Relaxed structures: VPt3

In VPt3, a fraction x of the V atoms was replaced by Ta. Every composition used one cell of 16 atoms with 4 of these sites, and the atoms and the lattice relaxed.

TaV3Pt12 (Fmm2), relaxed in PBEsol (GPAW):
{"group": "Fmm2", "cell": {"a": 8.926, "b": 10.97, "c": 9.593}, "sites": [["Pt", "8c", 0, 0.1252, 0.1674], ["Pt", "8c", 0, 0.1263, 0.6652], ["Pt", "8c", 0, 0.2496, 0.4223], ["Pt", "8d", 0.2473, 0, 0.5797], ["Pt", "16e", 0.2486, 0.1261, 0.3332], ["Ta", "4a", 0, 0, 0.9184], ["V", "4a", 0, 0, 0.419], ["V", "8b", 0.25, 0.25, 0.0804]]}

TaVPt6 (Pmm2), relaxed in r2SCAN (VASP):
{"group": "Pmm2", "cell": {"a": 4.522, "b": 5.538, "c": 4.846}, "sites": [["Pt", "1b", 0, 0.5, 0.8382], ["Pt", "1c", 0.5, 0, 0.1534], ["Pt", "2g", 0, 0.2458, 0.334], ["Pt", "2h", 0.5, 0.2467, 0.6678], ["Ta", "1d", 0.5, 0.5, 0.1625], ["V", "1a", 0, 0, 0.8423]]}

TaVPt6 (Pmm2), relaxed in PBEsol (GPAW):
{"group": "Pmm2", "cell": {"a": 4.493, "b": 5.51, "c": 4.824}, "sites": [["Pt", "1b", 0, 0.5, 0.837], ["Pt", "1c", 0.5, 0, 0.1547], ["Pt", "2g", 0, 0.246, 0.3343], ["Pt", "2h", 0.5, 0.2466, 0.668], ["Ta", "1d", 0.5, 0.5, 0.1633], ["V", "1a", 0, 0, 0.8403]]}

Ta3VPt12 (Fmm2), relaxed in PBEsol (GPAW):
{"group": "Fmm2", "cell": {"a": 9.054, "b": 11.053, "c": 9.696}, "sites": [["Pt", "8c", 0, 0.1236, 0.3317], ["Pt", "8c", 0, 0.1244, 0.834], ["Pt", "8c", 0, 0.2498, 0.0808], ["Pt", "8d", 0.2475, 0, 0.9213], ["Pt", "16e", 0.2487, 0.1242, 0.1665], ["Ta", "4a", 0, 0, 0.5804], ["Ta", "8b", 0.25, 0.25, 0.419], ["V", "4a", 0, 0, 0.0797]]}
